Relaxed structures: Hf3Ta2Ge3

In Hf3Ta2Ge3, one Ge atom in 12 was replaced by As, Sn or Pb. All runs used one cell of 32 atoms, in which the atoms and the lattice relaxed.

Hf3Ta2Ge3 (P63/mcm), relaxed in r2SCAN:
{"group": "P6_3/mcm", "cell": {"a": 7.852, "c": 5.393}, "sites": [["Ge", "6g", 0, 0.3905, 0.75], ["Hf", "6g", 0, 0.2555, 0.25], ["Ta", "4d", "1/3", "2/3", 0]]}

Hf3Ta2Ge3 (P63/mcm), relaxed in PBEsol:
{"group": "P6_3/mcm", "cell": {"a": 7.805, "c": 5.359}, "sites": [["Ge", "6g", 0, 0.3917, 0.75], ["Hf", "6g", 0, 0.2541, 0.25], ["Ta", "4d", "1/3", "2/3", 0]]}

As substituting for Ge in Hf3Ta2Ge3 (P63/mcm), 1 in 12, relaxed in r2SCAN:
{"group": "Amm2", "cell": {"a": 10.787, "b": 13.569, "c": 7.865}, "sites": [["As", "2a", 0, 0, 0.6126], ["Ge", "2b", 0.5, 0, 0.6096], ["Ge", "4c", 0.2516, 0, 0.3886], ["Ge", "4d", 0, 0.1954, 0.1956], ["Ge", "4e", 0.5, 0.1953, 0.1953], ["Ge", "8f", 0.2499, 0.1954, 0.8048], ["Hf", "2a", 0, 0, 0.2587], ["Hf", "2b", 0.5, 0, 0.2562], ["Hf", "4c", 0.2499, 0, 0.7417], ["Hf", "4d", 0, 0.1281, 0.8738], ["Hf", "4e", 0.5, 0.1272, 0.8728], ["Hf", "8f", 0.2496, 0.1274, 0.1268], ["Ta", "8f", 0.1251, 0.1663, 0.5002], ["Ta", "8f", 0.3749, 0.1668, 0.4999]]}

As substituting for Ge in Hf3Ta2Ge3 (P63/mcm), 1 in 12, relaxed in PBEsol:
{"group": "Amm2", "cell": {"a": 10.72, "b": 13.483, "c": 7.817}, "sites": [["As", "2a", 0, 0, 0.6107], ["Ge", "2b", 0.5, 0, 0.6085], ["Ge", "4c", 0.2515, 0, 0.39], ["Ge", "4d", 0, 0.196, 0.1961], ["Ge", "4e", 0.5, 0.1959, 0.196], ["Ge", "8f", 0.2499, 0.1961, 0.8043], ["Hf", "2a", 0, 0, 0.2574], ["Hf", "2b", 0.5, 0, 0.255], ["Hf", "4c", 0.2495, 0, 0.7429], ["Hf", "4d", 0, 0.127, 0.8741], ["Hf", "4e", 0.5, 0.1264, 0.8736], ["Hf", "8f", 0.2497, 0.1266, 0.1262], ["Ta", "8f", 0.1251, 0.1663, 0.5003], ["Ta", "8f", 0.3749, 0.1669, 0.5]]}

Sn substituting for Ge in Hf3Ta2Ge3 (P63/mcm), 1 in 12, relaxed in r2SCAN:
{"group": "Amm2", "cell": {"a": 10.818, "b": 13.771, "c": 7.832}, "sites": [["Ge", "2a", 0, 0, 0.607], ["Ge", "4c", 0.2507, 0, 0.3932], ["Ge", "4d", 0, 0.1948, 0.1941], ["Ge", "4e", 0.5, 0.1951, 0.1971], ["Ge", "8f", 0.2493, 0.1943, 0.8048], ["Hf", "2a", 0, 0, 0.2497], ["Hf", "2b", 0.5, 0, 0.236], ["Hf", "4c", 0.244, 0, 0.7541], ["Hf", "4d", 0, 0.1292, 0.8695], ["Hf", "4e", 0.5, 0.1325, 0.876], ["Hf", "8f", 0.2498, 0.1292, 0.1306], ["Sn", "2b", 0.5, 0, 0.6053], ["Ta", "8f", 0.1246, 0.1662, 0.4994], ["Ta", "8f", 0.3736, 0.1699, 0.4987]]}

Sn substituting for Ge in Hf3Ta2Ge3 (P63/mcm), 1 in 12, relaxed in PBEsol:
{"group": "Amm2", "cell": {"a": 10.748, "b": 13.699, "c": 7.779}, "sites": [["Ge", "2a", 0, 0, 0.6054], ["Ge", "4c", 0.2504, 0, 0.3945], ["Ge", "4d", 0, 0.1954, 0.1945], ["Ge", "4e", 0.5, 0.1956, 0.1975], ["Ge", "8f", 0.2492, 0.1948, 0.8043], ["Hf", "2a", 0, 0, 0.247], ["Hf", "2b", 0.5, 0, 0.2336], ["Hf", "4c", 0.2439, 0, 0.7566], ["Hf", "4d", 0, 0.1287, 0.8698], ["Hf", "4e", 0.5, 0.1321, 0.8765], ["Hf", "8f", 0.25, 0.1289, 0.1303], ["Sn", "2b", 0.5, 0, 0.6042], ["Ta", "8f", 0.1246, 0.1662, 0.4994], ["Ta", "8f", 0.3736, 0.1699, 0.4987]]}

Pb substituting for Ge in Hf3Ta2Ge3 (P63/mcm), 1 in 12, relaxed in r2SCAN:
{"group": "Amm2", "cell": {"a": 10.834, "b": 13.814, "c": 7.829}, "sites": [["Ge", "2a", 0, 0, 0.6059], ["Ge", "4c", 0.2491, 0, 0.3927], ["Ge", "4d", 0, 0.1947, 0.1936], ["Ge", "4e", 0.5, 0.195, 0.198], ["Ge", "8f", 0.2493, 0.194, 0.8045], ["Hf", "2a", 0, 0, 0.2476], ["Hf", "2b", 0.5, 0, 0.234], ["Hf", "4c", 0.2409, 0, 0.7558], ["Hf", "4d", 0, 0.1295, 0.8686], ["Hf", "4e", 0.5, 0.1342, 0.878], ["Hf", "8f", 0.2502, 0.1297, 0.131], ["Pb", "2b", 0.5, 0, 0.6076], ["Ta", "8f", 0.1245, 0.1662, 0.4991], ["Ta", "8f", 0.373, 0.1708, 0.4983]]}

Pb substituting for Ge in Hf3Ta2Ge3 (P63/mcm), 1 in 12, relaxed in PBEsol:
{"group": "Amm2", "cell": {"a": 10.764, "b": 13.739, "c": 7.777}, "sites": [["Ge", "2a", 0, 0, 0.6043], ["Ge", "4c", 0.2489, 0, 0.3941], ["Ge", "4d", 0, 0.1953, 0.194], ["Ge", "4e", 0.5, 0.1956, 0.1984], ["Ge", "8f", 0.2492, 0.1945, 0.8041], ["Hf", "2a", 0, 0, 0.2451], ["Hf", "2b", 0.5, 0, 0.2315], ["Hf", "4c", 0.2409, 0, 0.7583], ["Hf", "4d", 0, 0.1289, 0.8689], ["Hf", "4e", 0.5, 0.1338, 0.8785], ["Hf", "8f", 0.2503, 0.1293, 0.1306], ["Pb", "2b", 0.5, 0, 0.6063], ["Ta", "8f", 0.1244, 0.1661, 0.4991], ["Ta", "8f", 0.373, 0.1708, 0.4983]]}
